Relaxed structures: CdCo2P2

Biaxial strain was applied to CdCo2P2 in the (100) plane. Positive strain is tensile. Indices refer to the conventional cell of the ordered crystal (I4/mmm). The atoms and the rest of the lattice relaxed, so that the only stress is the imposed one.

CdCo2P2 (I4/mmm), relaxed in optB88-vdW (VASP):
{"group": "I4/mmm", "cell": {"a": 3.943, "c": 8.805}, "sites": [["Cd", "2a", 0, 0, 0], ["Co", "4d", 0, 0.5, 0.25], ["P", "4e", 0, 0, 0.3725]]}

CdCo2P2 (I4/mmm), relaxed in vdW-DF3-opt1 (Quantum ESPRESSO):
{"group": "I4/mmm", "cell": {"a": 3.887, "c": 8.741}, "sites": [["Cd", "2a", 0, 0, 0], ["Co", "4d", 0, 0.5, 0.25], ["P", "4e", 0, 0, 0.3729]]}

CdCo2P2 (I4/mmm), relaxed in r2SCAN+SOC (our DFT code):
{"group": "I4/mmm", "cell": {"a": 3.865, "c": 8.833}, "sites": [["Cd", "2a", 0, 0, 0], ["Co", "4d", 0, 0.5, 0.25], ["P", "4e", 0, 0, 0.3742]]}

CdCo2P2 (I4/mmm), -0.75% biaxial strain in the (100) plane, relaxed in r2SCAN (our DFT code):
{"group": "Immm", "cell": {"a": 3.838, "b": 3.895, "c": 8.762}, "sites": [["Cd", "2a", 0, 0, 0], ["Co", "4j", 0, 0.5, 0.2512], ["P", "4i", 0, 0, 0.3738]]}

CdCo2P2 (I4/mmm), -0.75% biaxial strain in the (100) plane, relaxed in PBEsol (our DFT code):
{"group": "Immm", "cell": {"a": 3.828, "b": 3.887, "c": 8.674}, "sites": [["Cd", "2a", 0, 0, 0], ["Co", "4j", 0, 0.5, 0.2514], ["P", "4i", 0, 0, 0.3736]]}

CdCo2P2 (I4/mmm), -0.75% biaxial strain in the (100) plane, relaxed in optB88-vdW (VASP):
{"group": "Immm", "cell": {"a": 3.913, "b": 3.973, "c": 8.739}, "sites": [["Cd", "2a", 0, 0, 0], ["Co", "4j", 0, 0.5, 0.2515], ["P", "4i", 0, 0, 0.3723]]}

CdCo2P2 (I4/mmm), -0.75% biaxial strain in the (100) plane, relaxed in r2SCAN+SOC (our DFT code):
{"group": "Immm", "cell": {"a": 3.836, "b": 3.893, "c": 8.767}, "sites": [["Cd", "2a", 0, 0, 0], ["Co", "4j", 0, 0.5, 0.2512], ["P", "4i", 0, 0, 0.374]]}

CdCo2P2 (I4/mmm), -0.75% biaxial strain in the (100) plane, relaxed in HSE06 (our DFT code):
{"group": "Immm", "cell": {"a": 3.795, "b": 3.852, "c": 8.746}, "sites": [["Cd", "2a", 0, 0, 0], ["Co", "4j", 0, 0.5, 0.2509], ["P", "4i", 0, 0, 0.3751]]}

CdCo2P2 (I4/mmm), +0.75% biaxial strain in the (100) plane, relaxed in r2SCAN (our DFT code):
{"group": "Immm", "cell": {"a": 3.839, "b": 3.896, "c": 8.895}, "sites": [["Cd", "2a", 0, 0, 0], ["Co", "4j", 0, 0.5, 0.2512], ["P", "4i", 0, 0, 0.3741]]}

CdCo2P2 (I4/mmm), +0.75% biaxial strain in the (100) plane, relaxed in PBEsol (our DFT code):
{"group": "Immm", "cell": {"a": 3.828, "b": 3.886, "c": 8.805}, "sites": [["Cd", "2a", 0, 0, 0], ["Co", "4j", 0, 0.5, 0.2514], ["P", "4i", 0, 0, 0.374]]}

CdCo2P2 (I4/mmm), +0.75% biaxial strain in the (100) plane, relaxed in optB88-vdW (VASP):
{"group": "Immm", "cell": {"a": 3.913, "b": 3.972, "c": 8.871}, "sites": [["Cd", "2a", 0, 0, 0], ["Co", "4j", 0, 0.5, 0.2515], ["P", "4i", 0, 0, 0.3726]]}

CdCo2P2 (I4/mmm), +0.75% biaxial strain in the (100) plane, relaxed in r2SCAN+SOC (our DFT code):
{"group": "Immm", "cell": {"a": 3.837, "b": 3.894, "c": 8.899}, "sites": [["Cd", "2a", 0, 0, 0], ["Co", "4j", 0, 0.5, 0.2512], ["P", "4i", 0, 0, 0.3743]]}

CdCo2P2 (I4/mmm), +0.75% biaxial strain in the (100) plane, relaxed in HSE06 (our DFT code):
{"group": "Immm", "cell": {"a": 3.796, "b": 3.852, "c": 8.878}, "sites": [["Cd", "2a", 0, 0, 0], ["Co", "4j", 0, 0.5, 0.2509], ["P", "4i", 0, 0, 0.3755]]}

CdCo2P2 (I4/mmm), +1.5% biaxial strain in the (100) plane, relaxed in r2SCAN (our DFT code):
{"group": "Immm", "cell": {"a": 3.812, "b": 3.925, "c": 8.961}, "sites": [["Cd", "2a", 0, 0, 0], ["Co", "4j", 0, 0.5, 0.2524], ["P", "4i", 0, 0, 0.3742]]}

CdCo2P2 (I4/mmm), +1.5% biaxial strain in the (100) plane, relaxed in PBEsol (our DFT code):
{"group": "Immm", "cell": {"a": 3.799, "b": 3.915, "c": 8.87}, "sites": [["Cd", "2a", 0, 0, 0], ["Co", "4j", 0, 0.5, 0.2529], ["P", "4i", 0, 0, 0.3742]]}

CdCo2P2 (I4/mmm), +1.5% biaxial strain in the (100) plane, relaxed in optB88-vdW (VASP):
{"group": "Immm", "cell": {"a": 3.883, "b": 4.002, "c": 8.937}, "sites": [["Cd", "2a", 0, 0, 0], ["Co", "4j", 0, 0.5, 0.2531], ["P", "4i", 0, 0, 0.3727]]}

CdCo2P2 (I4/mmm), +1.5% biaxial strain in the (100) plane, relaxed in vdW-DF3-opt1 (Quantum ESPRESSO):
{"group": "Immm", "cell": {"a": 3.827, "b": 3.945, "c": 8.872}, "sites": [["Cd", "2a", 0, 0, 0], ["Co", "4j", 0, 0.5, 0.2531], ["P", "4i", 0, 0, 0.3733]]}

CdCo2P2 (I4/mmm), +1.5% biaxial strain in the (100) plane, relaxed in r2SCAN+SOC (our DFT code):
{"group": "Immm", "cell": {"a": 3.809, "b": 3.923, "c": 8.965}, "sites": [["Cd", "2a", 0, 0, 0], ["Co", "4j", 0, 0.5, 0.2524], ["P", "4i", 0, 0, 0.3744]]}

CdCo2P2 (I4/mmm), +1.5% biaxial strain in the (100) plane, relaxed in HSE06 (our DFT code):
{"group": "Immm", "cell": {"a": 3.767, "b": 3.881, "c": 8.945}, "sites": [["Cd", "2a", 0, 0, 0], ["Co", "4j", 0, 0.5, 0.2518], ["P", "4i", 0, 0, 0.3757]]}

CdCo2P2 (I4/mmm), +1.5% biaxial strain in the (100) plane, other dimensions held, relaxed in r2SCAN (our DFT code):
{"group": "Immm", "cell": {"a": 3.867, "b": 3.925, "c": 8.961}, "sites": [["Cd", "2a", 0, 0, 0], ["Co", "4j", 0, 0.5, 0.2512], ["P", "4i", 0, 0, 0.3734]]}

CdCo2P2 (I4/mmm), +1.5% biaxial strain in the (100) plane, other dimensions held, relaxed in PBEsol (our DFT code):
{"group": "Immm", "cell": {"a": 3.857, "b": 3.915, "c": 8.87}, "sites": [["Cd", "2a", 0, 0, 0], ["Co", "4j", 0, 0.5, 0.2514], ["P", "4i", 0, 0, 0.3734]]}

CdCo2P2 (I4/mmm), +1.5% biaxial strain in the (100) plane, other dimensions held, relaxed in optB88-vdW (VASP):
{"group": "Immm", "cell": {"a": 3.943, "b": 4.002, "c": 8.937}, "sites": [["Cd", "2a", 0, 0, 0], ["Co", "4j", 0, 0.5, 0.2515], ["P", "4i", 0, 0, 0.3718]]}

CdCo2P2 (I4/mmm), +1.5% biaxial strain in the (100) plane, other dimensions held, relaxed in r2SCAN+SOC (our DFT code):
{"group": "Immm", "cell": {"a": 3.865, "b": 3.923, "c": 8.965}, "sites": [["Cd", "2a", 0, 0, 0], ["Co", "4j", 0, 0.5, 0.2512], ["P", "4i", 0, 0, 0.3736]]}

CdCo2P2 (I4/mmm), +1.5% biaxial strain in the (100) plane, other dimensions held, relaxed in HSE06 (our DFT code):
{"group": "Immm", "cell": {"a": 3.824, "b": 3.881, "c": 8.945}, "sites": [["Cd", "2a", 0, 0, 0], ["Co", "4j", 0, 0.5, 0.2508], ["P", "4i", 0, 0, 0.375]]}
